Relaxed structures: InAlAsSb

Films of InAlAsSb with (11-20) faces were cut to different thicknesses. Each has the bulk's composition, and bare surfaces. Indices refer to the conventional cell of the ordered crystal (R3m). The in-plane lattice was held at the bulk's, and all atoms relaxed.

The (11-20) surface of InAlAsSb (R3m), 3.9 Å film, relaxed in PBEsol (VASP):
8
Lattice="7.3373 0.0017 0 -2.058 6.4056 0 0 0 14.9426" pbc="T T F"
Sb 1.62 1.265 5.724
As 4.462 4.518 6.16
Al 6.918 0.289 7.132
In 2.256 3.54 7.185
In 3.285 0.337 7.757
Al 5.889 3.492 7.811
As 5.491 1.315 8.783
Sb 0.591 4.468 9.219

The (11-20) surface of InAlAsSb (R3m), 5.8 Å film, relaxed in PBEsol (VASP) (doubtful: the cell's symmetry or starting geometry may have kept it from a lower structure):
12
Lattice="7.3373 0.0017 0 -2.058 6.4056 0 0 0 16.8852" pbc="T T F"
In 3.891 0.419 6.055
As 4.221 4.597 6.351
Sb 0.945 1.408 6.977
Al 6.223 3.323 7.05
As 5.057 1.489 8.443
In 2.913 3.299 8.443
Sb 0.542 5.085 8.443
Al 4.638 5.879 8.443
Al 6.223 3.323 9.835
Sb 0.945 1.408 9.908
As 4.221 4.597 10.535
In 3.891 0.419 10.83

The (11-20) surface of InAlAsSb (R3m), 7.8 Å film, relaxed in PBEsol (VASP):
16
Lattice="7.3373 0.0017 0 -2.058 6.4056 0 0 0 18.8278" pbc="T T F"
As 5.134 5.171 6.333
Sb 1.01 1.942 6.561
In 0.953 5.914 6.842
In 3.113 3.689 7.278
Al 6.249 3.331 7.521
As 4.803 1.531 8.439
Al 4.533 6.201 8.49
Sb 1.63 1.056 9.275
Sb 0.601 4.259 9.552
Al 5.562 2.998 10.337
As 3.774 4.734 10.389
Al 7.278 0.128 11.307
In 4.142 0.486 11.549
In 1.982 2.711 11.986
Sb -0.019 5.144 12.267
As 6.163 1.968 12.495
